Relaxed structures: BaScAs

In BaScAs, one As atom in 8 was replaced by Sb or Pb. All runs used one cell of 24 atoms, in which the atoms and the lattice relaxed.

BaScAs (P4/nmm), relaxed in r2SCAN+SOC (our DFT code):
{"group": "P4/nmm", "origin": 2, "cell": {"a": 4.351, "c": 10.739}, "sites": [["As", "2c", 0.25, 0.25, 0.8397], ["Ba", "2c", 0.25, 0.25, 0.3014], ["Sc", "2a", 0.25, 0.75, 0]]}

BaScAs (P4/nmm), relaxed in TM (VASP):
{"group": "P4/nmm", "origin": 2, "cell": {"a": 4.326, "c": 10.38}, "sites": [["As", "2c", 0.25, 0.25, 0.8328], ["Ba", "2c", 0.25, 0.25, 0.3083], ["Sc", "2a", 0.25, 0.75, 0]]}

BaScAs (P4/nmm), relaxed in HSE06 (our DFT code):
{"group": "P4/nmm", "origin": 2, "cell": {"a": 4.341, "c": 10.708}, "sites": [["As", "2c", 0.25, 0.25, 0.8374], ["Ba", "2c", 0.25, 0.25, 0.3006], ["Sc", "2a", 0.25, 0.75, 0]]}

Sb substituting for As in BaScAs (P4/nmm), 1 in 8, relaxed in r2SCAN (our DFT code):
{"group": "I4mm", "cell": {"a": 8.764, "c": 21.493}, "sites": [["As", "2a", 0, 0, 0.9215], ["As", "4b", 0, 0.5, 0.421], ["As", "8c", 0.2491, 0.2491, 0.0803], ["Ba", "2a", 0, 0, 0.151], ["Ba", "2a", 0, 0, 0.6497], ["Ba", "4b", 0, 0.5, 0.151], ["Ba", "8c", 0.2423, 0.2423, 0.8483], ["Sb", "2a", 0, 0, 0.4105], ["Sc", "8d", 0, 0.25, 0.0005], ["Sc", "8d", 0, 0.2522, 0.5017]]}

Sb substituting for As in BaScAs (P4/nmm), 1 in 8, relaxed in PBEsol (our DFT code):
{"group": "I4mm", "cell": {"a": 8.676, "c": 20.491}, "sites": [["As", "2a", 0, 0, 0.9193], ["As", "4b", 0, 0.5, 0.4171], ["As", "8c", 0.2489, 0.2489, 0.0841], ["Ba", "2a", 0, 0, 0.1559], ["Ba", "2a", 0, 0, 0.6529], ["Ba", "4b", 0, 0.5, 0.1548], ["Ba", "8c", 0.2413, 0.2413, 0.8443], ["Sb", "2a", 0, 0, 0.4056], ["Sc", "8d", 0, 0.2512, 0.0006], ["Sc", "8d", 0, 0.2514, 0.5016]]}

Sb substituting for As in BaScAs (P4/nmm), 1 in 8, relaxed in r2SCAN+SOC (our DFT code):
{"group": "I4mm", "cell": {"a": 8.764, "c": 21.491}, "sites": [["As", "2a", 0, 0, 0.9216], ["As", "4b", 0, 0.5, 0.421], ["As", "8c", 0.2491, 0.2491, 0.0803], ["Ba", "2a", 0, 0, 0.151], ["Ba", "2a", 0, 0, 0.6498], ["Ba", "4b", 0, 0.5, 0.151], ["Ba", "8c", 0.2423, 0.2423, 0.8482], ["Sb", "2a", 0, 0, 0.4105], ["Sc", "8d", 0, 0.2501, 0.0005], ["Sc", "8d", 0, 0.2521, 0.5017]]}

Sb substituting for As in BaScAs (P4/nmm), 1 in 8, relaxed in TM (VASP):
{"group": "I4mm", "cell": {"a": 8.719, "c": 20.674}, "sites": [["As", "2a", 0, 0, 0.9188], ["As", "4b", 0, 0.5, 0.417], ["As", "8c", 0.2492, 0.2492, 0.0842], ["Ba", "2a", 0, 0, 0.1559], ["Ba", "2a", 0, 0, 0.653], ["Ba", "4b", 0, 0.5, 0.1548], ["Ba", "8c", 0.2414, 0.2414, 0.8443], ["Sb", "2a", 0, 0, 0.406], ["Sc", "8d", 0, 0.2507, 0.0008], ["Sc", "8d", 0, 0.2517, 0.5014]]}

Sb substituting for As in BaScAs (P4/nmm), 1 in 8, relaxed in HSE06 (our DFT code):
{"group": "I4mm", "cell": {"a": 8.743, "c": 21.441}, "sites": [["As", "2a", 0, 0, 0.9204], ["As", "4b", 0, 0.5, 0.4195], ["As", "8c", 0.2493, 0.2493, 0.0815], ["Ba", "2a", 0, 0, 0.1504], ["Ba", "2a", 0, 0, 0.6496], ["Ba", "4b", 0, 0.5, 0.1504], ["Ba", "8c", 0.2424, 0.2424, 0.8488], ["Sb", "2a", 0, 0, 0.41], ["Sc", "8d", 0, 0.25, 0.0007], ["Sc", "8d", 0, 0.2527, 0.5014]]}

Pb substituting for As in BaScAs (P4/nmm), 1 in 8, relaxed in r2SCAN (our DFT code):
{"group": "I4mm", "cell": {"a": 8.816, "c": 21.363}, "sites": [["As", "2a", 0, 0, 0.9243], ["As", "4b", 0, 0.5, 0.4215], ["As", "8c", 0.2489, 0.2489, 0.0804], ["Ba", "2a", 0, 0, 0.1531], ["Ba", "2a", 0, 0, 0.6501], ["Ba", "4b", 0, 0.5, 0.1516], ["Ba", "8c", 0.2411, 0.2411, 0.8476], ["Pb", "2a", 0, 0, 0.4066], ["Sc", "8d", 0, 0.2515, 0.0013], ["Sc", "8d", 0, 0.2515, 0.5007]]}

Pb substituting for As in BaScAs (P4/nmm), 1 in 8, relaxed in PBEsol (our DFT code):
{"group": "I4mm", "cell": {"a": 8.731, "c": 20.346}, "sites": [["As", "2a", 0, 0, 0.9221], ["As", "4b", 0, 0.5, 0.4176], ["As", "8c", 0.249, 0.249, 0.0843], ["Ba", "2a", 0, 0, 0.1579], ["Ba", "2a", 0, 0, 0.653], ["Ba", "4b", 0, 0.5, 0.155], ["Ba", "8c", 0.2394, 0.2394, 0.844], ["Pb", "2a", 0, 0, 0.4006], ["Sc", "8d", 0, 0.2508, 0.5006], ["Sc", "8d", 0, 0.2526, 0.0015]]}

Pb substituting for As in BaScAs (P4/nmm), 1 in 8, relaxed in r2SCAN+SOC (our DFT code):
{"group": "I4mm", "cell": {"a": 8.813, "c": 21.37}, "sites": [["As", "2a", 0, 0, 0.924], ["As", "4b", 0, 0.5, 0.4214], ["As", "8c", 0.2489, 0.2489, 0.0804], ["Ba", "2a", 0, 0, 0.1528], ["Ba", "2a", 0, 0, 0.6501], ["Ba", "4b", 0, 0.5, 0.1515], ["Ba", "8c", 0.2415, 0.2415, 0.8477], ["Pb", "2a", 0, 0, 0.4072], ["Sc", "8d", 0, 0.2513, 0.0012], ["Sc", "8d", 0, 0.2518, 0.5007]]}

Pb substituting for As in BaScAs (P4/nmm), 1 in 8, relaxed in TM (VASP):
{"group": "I4mm", "cell": {"a": 8.778, "c": 20.396}, "sites": [["As", "2a", 0, 0, 0.9213], ["As", "4b", 0, 0.5, 0.417], ["As", "8c", 0.2491, 0.2491, 0.0849], ["Ba", "2a", 0, 0, 0.1592], ["Ba", "2a", 0, 0, 0.6537], ["Ba", "4b", 0, 0.5, 0.1559], ["Ba", "8c", 0.2393, 0.2393, 0.8432], ["Pb", "2a", 0, 0, 0.3996], ["Sc", "8d", 0, 0.2503, 0.5003], ["Sc", "8d", 0, 0.2522, 0.0016]]}

Pb substituting for As in BaScAs (P4/nmm), 1 in 8, relaxed in HSE06 (our DFT code):
{"group": "I4mm", "cell": {"a": 8.785, "c": 21.393}, "sites": [["As", "2a", 0, 0, 0.9224], ["As", "4b", 0, 0.5, 0.4203], ["As", "8c", 0.2491, 0.2491, 0.0818], ["Ba", "2a", 0, 0, 0.1516], ["Ba", "2a", 0, 0, 0.6496], ["Ba", "4b", 0, 0.5, 0.1508], ["Ba", "8c", 0.2408, 0.2408, 0.8486], ["Pb", "2a", 0, 0, 0.4056], ["Sc", "8d", 0, 0.2507, 0.0017], ["Sc", "8d", 0, 0.2516, 0.5]]}
